Crystal record: Ca2MnMoO6 (R-3m)

The starting structure is that of Sr2NiWO6 (Fm-3m), with Ni replaced by Mn, W replaced by Mo, and Sr replaced by Ca.

Method
VASP relaxed the atoms and the lattice in PBE+U, with PBE PAW potentials (O, Ca_pv, Mn_pv, Mo_pv), a 520 eV cutoff, Gaussian smearing of 0.05 eV, U = 3.9 eV on Mn d, U = 4.38 eV on Mo d and 5×5×5 k-points along the computed cell's own vectors. r2SCAN was run once at that geometry, with no U, from the same starting spins. The spins are collinear and spin–orbit coupling is left out, so no moment has an orbital part. An atom's moment is the part within a sphere round it, so the atoms' moments needn't add up to the cell's. In a test, such moments on V to Ni lay typically 0.2 to 0.4 μB from measured ordered moments. In a test, a search of spin orders like the one below ended with antiparallel spins for three in four known antiferromagnets, and with parallel ones for seven in eight ferromagnets.

Computing times, on virtual CPUs of a shared server
Method | k-points | Work | Runs | Total CPU time
PBE+U (VASP) | 5×5×5 | 1 cell of 20 atoms, relaxed | 17 | 4.3 h
r2SCAN (VASP) | 5×5×5 | 1 cell of 20 atoms, fixed geometry | 1 | 55 min
A total includes any relaxation, mostly from another method's geometry, and further runs for band edges, spin states, other properties or references, whose cells and meshes can differ.

A machine-learned potential finds that the relaxed structure, once disturbed, distorts and gains about 133 meV per atom or more. The PBE+U formation energy is against the pure elements, each relaxed by the same method but with no U on Mn or Mo. It includes the fitted corrections of Wang et al. (2021) that the Materials Project uses: −0.687 eV for each O, −1.668 eV for each Mn and −3.202 eV for each Mo. In a test on known compounds, such values lay typically 0.05 eV per atom from measured enthalpies, and over 0.18 in one case of ten. It doesn't show whether the crystal is stable against other compounds.

Results
Net spin moment of the 20-atom cell: PBE+U gives 0.00 μB, r2SCAN gives 0.00 μB
Formation energy: PBE+U gives −2.559 eV/atom
Volume: PBE+U gives 13.05 Å³ per atom

In PBE+U the state given has antiparallel spins that cancel, and a gap at the computed k-points. Its spins started with sizes of 5 μB on Mn. The cell was doubled to hold this order. The crystal was first relaxed from a start with parallel spins, and two other patterns of signs were then tried at that geometry. The lower lay 17 meV per atom of Mn below the first state, so it was relaxed in its turn and is the one given. The first had parallel spins, with a net moment of 10.00 μB for this cell. An order that wasn't tried may lie lower. The relaxation kept the symmetry of the atoms and their starting spins. Any distortions of under 0.02 Å were then averaged out. The crystal started in the space group Fm-3m and ended in R-3m. That change may belong to this one state at 0 K, and need not be seen in a sample.

Structure
The crystal is trigonal (R-3m). Its 20-atom cell in fractional coordinates:
a, b, c = 5.574, 5.574, 10.222 Å; α, β, γ = 90°, 74.18°, 60°
O 0.2617 0.116 0.3606
O 0.7383 0.8777 0.1394
O 0.2617 0.6223 0.3606
O 0.7554 0.6223 0.3606
O 0.7383 0.384 0.1394
O 0.2446 0.8777 0.1394
O 0.2617 0.616 0.8606
O 0.7383 0.3777 0.6394
O 0.2617 0.1223 0.8606
O 0.7554 0.1223 0.8606
O 0.7383 0.884 0.6394
O 0.2446 0.3777 0.6394
Ca 0.7761 0.1119 0.3358
Ca 0.2239 0.3881 0.1642
Ca 0.7761 0.6119 0.8358
Ca 0.2239 0.8881 0.6642
Mn 0 0 0
Mn 0 0.5 0.5
Mo 0.5 0.75 0.25
Mo 0.5 0.25 0.75

Spin moments in μB, in the same order of atoms:
PBE+U: −0.01 0.01 −0.01 −0.01 0.01 0.01 0.01 −0.01 0.01 0.01 −0.01 −0.01 0.00 0.00 0.00 0.00 4.54 −4.54 0.00 0.00
r2SCAN: −0.01 0.01 −0.01 −0.01 0.01 0.01 0.01 −0.01 0.01 0.01 −0.01 −0.01 0.00 0.00 0.00 0.00 4.39 −4.39 0.00 0.00